Relaxed structures: ZnN4H8Br2

One point defect at a time was put into ZnN4H8Br2: N-on-Br antisite; H interstitial. The perfect cell has 30 atoms. Its lattice was held, and the atoms relaxed.

A neutral N-on-Br antisite in ZnN4H8Br2 (C2/m), 30-atom cell, spin-polarized, relaxed in r2SCAN (VASP):
30
Lattice="3.5448 -4.1287 4.0172 3.5448 4.1287 4.0172 -5.7645 -4.1287 4.0402" pbc="T T T"
N 0.011 -1.438 1.583
H -1.954 -1.488 1.79
H 0.785 -1.184 2.205
N -1.158 -1.535 2.429
H -1.173 -2.466 2.855
Zn 3.544 -4.063 4.018
Br 1.748 0.029 4.14
H -1.26 -2.519 5.174
H 3.749 1.762 5.215
H 3.597 -1.671 5.256
N -1.276 -1.566 5.543
N 3.472 -2.618 5.627
H 1.509 -2.769 5.78
H -0.181 0.949 5.895
H -0.412 -1.402 6.062
H -2.77 -6.245 6.229
H 4.249 -2.825 6.263
N 2.275 -2.626 6.444
N -2.361 -1.435 6.491
N -1.896 -6.59 6.625
H 2.144 -1.694 6.849
H -2.59 -2.344 6.912
H -1.475 -5.789 7.135
Br 4.381 0.034 7.838
N -0.048 -4.526 7.863
Zn 1.904 -4.158 7.97
Br 0.45 -0.154 8.181
H 2.811 -1.874 9.084
N 2.52 -2.757 9.516
H 0.362 -5.283 9.97

A neutral N-on-Br antisite in ZnN4H8Br2 (C2/m), 30-atom cell, spin-polarized, relaxed in PBEsol (VASP):
30
Lattice="3.516 -4.0884 3.9981 3.516 4.0884 3.9981 -5.6692 -4.0884 3.9781" pbc="T T T"
N 0.04 -1.422 1.582
H -1.931 -1.467 1.76
H 0.822 -1.15 2.21
N -1.128 -1.525 2.41
H -1.151 -2.462 2.852
Br 1.817 0.053 4.043
H -1.288 -2.541 5.146
H 3.558 -1.624 5.204
H 3.761 1.735 5.18
N -1.274 -1.576 5.517
N 3.429 -2.579 5.588
H 1.464 -2.805 5.693
H -0.087 0.864 5.798
H -0.403 -1.431 6.054
H -2.614 -6.07 6.176
H 4.212 -2.792 6.235
N 2.224 -2.609 6.373
N -2.367 -1.377 6.426
N -1.755 -6.499 6.552
H 2.044 -1.671 6.78
H -2.675 -2.275 6.861
H -1.263 -5.733 7.099
Br 4.293 0.014 7.846
N -0.034 -4.556 7.902
Zn 1.892 -4.115 7.911
Zn -2.138 -8.095 7.97
Br 0.513 -0.184 8.064
H 2.922 -1.884 8.955
N 2.588 -2.754 9.415
H 0.353 -5.119 9.859
